Relaxed structures: SnGe2

Films of SnGe2 with (001) faces were cut to different thicknesses. Hydrogen caps every broken bond. The in-plane lattice was held at the bulk's, and all atoms relaxed.

The (001) surface of SnGe2 (Cmcm), 3.4 Å film, hydrogen-capped, relaxed in r2SCAN:
12
Lattice="11.3094 -0.0089 0 -0.7685 4.1067 0 0 0 17.1751" pbc="T T F"
H 4.389 2.947 6.394
H 1.112 0.208 6.67
H 8.643 1.617 6.748
Sn 4.347 2.939 8.11
Ge 1.141 0.214 8.207
Ge 8.661 1.621 8.285
Ge 1.88 2.477 8.89
Ge 9.4 3.884 8.968
Sn 6.194 1.159 9.065
H 1.897 2.48 10.427
H 9.429 3.89 10.505
H 6.152 1.151 10.781

The (001) surface of SnGe2 (Cmcm), 3.4 Å film, hydrogen-capped, relaxed in PBEsol:
12
Lattice="11.3084 0.0001 0 -0.7652 4.0889 0 0 0 17.1751" pbc="T T F"
H 4.402 2.94 6.386
H 1.104 0.207 6.654
H 8.637 1.616 6.743
Sn 4.346 2.929 8.109
Ge 1.139 0.213 8.202
Ge 8.66 1.621 8.292
Ge 1.883 2.468 8.883
Ge 9.404 3.876 8.973
Sn 6.197 1.16 9.066
H 1.906 2.473 10.432
H 9.439 3.882 10.521
H 6.141 1.149 10.789

The (001) surface of SnGe2 (Cmcm), 6.9 Å film, hydrogen-capped, relaxed in r2SCAN:
18
Lattice="11.3094 -0.0089 0 -0.7685 4.1067 0 0 0 20.6109" pbc="T T F"
H 4.121 2.896 6.297
H 8.849 1.656 6.708
H 1.162 0.218 6.799
Sn 4.28 2.926 8.011
Ge 8.712 1.63 8.243
Ge 1.152 0.216 8.34
Sn 6.199 1.16 8.905
Ge 1.898 2.48 9.07
Ge 9.388 3.882 9.072
Ge 1.898 2.48 11.541
Ge 9.388 3.882 11.539
Sn 6.199 1.16 11.706
Ge 1.152 0.216 12.271
Ge 8.712 1.63 12.368
Sn 4.28 2.926 12.6
H 1.162 0.218 13.812
H 8.849 1.656 13.902
H 4.121 2.896 14.314

The (001) surface of SnGe2 (Cmcm), 6.9 Å film, hydrogen-capped, relaxed in PBEsol:
18
Lattice="11.3084 0.0001 0 -0.7652 4.0889 0 0 0 20.6109" pbc="T T F"
H 4.132 2.889 6.3
H 8.84 1.654 6.698
H 1.162 0.217 6.791
Sn 4.278 2.917 8.024
Ge 8.711 1.63 8.246
Ge 1.151 0.215 8.345
Sn 6.205 1.161 8.912
Ge 1.9 2.472 9.072
Ge 9.39 3.873 9.073
Ge 1.9 2.472 11.539
Ge 9.39 3.873 11.538
Sn 6.205 1.161 11.699
Ge 1.151 0.215 12.266
Ge 8.711 1.63 12.364
Sn 4.278 2.917 12.587
H 1.162 0.217 13.82
H 8.84 1.654 13.913
H 4.132 2.889 14.311

The (001) surface of SnGe2 (Cmcm), 10.3 Å film, hydrogen-capped, relaxed in r2SCAN:
24
Lattice="11.3094 -0.0089 0 -0.7685 4.1067 0 0 0 24.0467" pbc="T T F"
H 3.957 2.866 6.249
H 9.049 1.693 6.738
H 1.113 0.208 6.857
Sn 4.234 2.917 7.95
Ge 8.764 1.64 8.253
Ge 1.135 0.212 8.399
Sn 6.214 1.163 8.727
Ge 1.885 2.478 9.115
Ge 9.382 3.881 9.164
Sn 6.206 1.161 11.52
Ge 1.897 2.48 11.594
Ge 9.379 3.88 11.646
Ge 1.161 0.217 12.4
Ge 8.643 1.617 12.453
Sn 4.335 2.936 12.527
Ge 1.159 0.217 14.883
Ge 8.656 1.62 14.932
Sn 4.327 2.935 15.32
Ge 9.406 3.885 15.648
Ge 1.777 2.458 15.794
Sn 6.307 1.18 16.096
H 9.428 3.889 17.19
H 1.492 2.404 17.309
H 6.584 1.232 17.797

The (001) surface of SnGe2 (Cmcm), 10.3 Å film, hydrogen-capped, relaxed in PBEsol:
24
Lattice="11.3084 0.0001 0 -0.7652 4.0889 0 0 0 24.0467" pbc="T T F"
H 3.969 2.859 6.256
H 9.045 1.693 6.73
H 1.111 0.208 6.853
Sn 4.23 2.908 7.968
Ge 8.768 1.641 8.26
Ge 1.134 0.212 8.409
Sn 6.223 1.165 8.734
Ge 1.885 2.469 9.123
Ge 9.383 3.872 9.175
Sn 6.215 1.163 11.515
Ge 1.898 2.471 11.596
Ge 9.38 3.871 11.653
Ge 1.163 0.218 12.394
Ge 8.645 1.618 12.45
Sn 4.328 2.926 12.532
Ge 1.16 0.217 14.872
Ge 8.658 1.62 14.924
Sn 4.32 2.924 15.312
Ge 9.409 3.877 15.638
Ge 1.775 2.448 15.786
Sn 6.313 1.181 16.079
H 9.433 3.881 17.194
H 1.498 2.396 17.316
H 6.574 1.23 17.791
